Computed properties of NpAlGa (P6/mmm)

NpAlGa was derived from NpGa2 (P6/mmm) by making a 1 + 1 superlattice of Ga and Al (0001) planes.

How was it computed?
Our DFT code relaxed the cell in PBEsol, with our DFT code's soft PAW datasets, plane waves to 420 eV, Gaussian smearing of 0.1 eV. That geometry also served for the hybrid HSE06 (our DFT code).

Computing times, on virtual CPUs of a shared AMD EPYC server
Method | k-points | One run
PBEsol (our DFT code) | 10×10×7 | 62 s on 1 CPU
r2SCAN-L (VASP) | 10×10×7 | not given
HSE06 (our DFT code) | 10×10×7 | 4.2 min on 16 CPUs
HSE12s (our DFT code) | 10×10×7 | 5.2 min on 16 CPUs
One run is the wall time to compute the 6-atom cell from scratch, at fixed geometry with those k-points, plus any analysis of its bands, orbitals and charges, which differs between methods.

In compounds of U, Np and Pu the orbital moment opposes the spin and is usually the larger, so a spin moment doesn't compare with a measured moment. Several 5f metals to which DFT gives moments, such as δ-Pu and UAl2, really have no magnetic order. Spin-orbit coupling is strong in a 5f shell, and a method leaves it out unless its name or settings say otherwise. PBEsol: Without a Hubbard U, the 5f levels lie too near the Fermi level, and PBEsol's volumes for magnetic 5f compounds are typically 4 to 5% below the measured ones. HSE06: A partly filled 5f shell can settle in one of several states, which need not be the lowest, nor the same in every cell. HSE06 tends to make a metal's bands too wide and its moments too large, so a GGA is often nearer to measurement. Bulk NpAlGa (1 + 1 superlattice) was computed with parallel spins. At its relaxed geometry under PBEsol, the lower of two antiparallel starts ends about 30 meV per magnetic atom higher, and no other order was tried. The k-mesh alone can make changes of about 3% in the density of states, so its trend here is hardly resolved.

Where are the atoms?
data_NpAlGa
_symmetry_space_group_name_H-M 'P6/mmm'
_symmetry_Int_Tables_number 191
_cell_length_a 4.749
_cell_length_b 4.749
_cell_length_c 5.526
_cell_angle_alpha 90
_cell_angle_beta 90
_cell_angle_gamma 120
loop_
_atom_site_label
_atom_site_fract_x
_atom_site_fract_y
_atom_site_fract_z
Al1 0.3333 0.6667 0
Ga1 0.3333 0.6667 0.5
Np1 0 0 0.2536

What is known of its stability?
At 0 K, PBEsol finds no imaginary vibration at the zone centre.

What does the calculation predict?
Property | PBEsol | HSE06
Formation energy (eV/atom) | −0.038 | n/a
Spin moment per atom (μB) | 1.19 | 1.49
Volume per atom (Å³) | 17.99 | n/a
Bulk modulus (GPa) | 87 | n/a

It has no band gap in PBEsol, and the states at the Fermi level are mainly Np f. It has none in HSE06 or HSE12s either. The machine-learned potential MACE-MPA-0 disagrees on the formation energy, giving −0.165 eV/atom. r2SCAN in the program VASP has no result, as it relaxes the crystal to another structure. r2SCAN in our DFT code has no result, as it relaxes the crystal to another structure.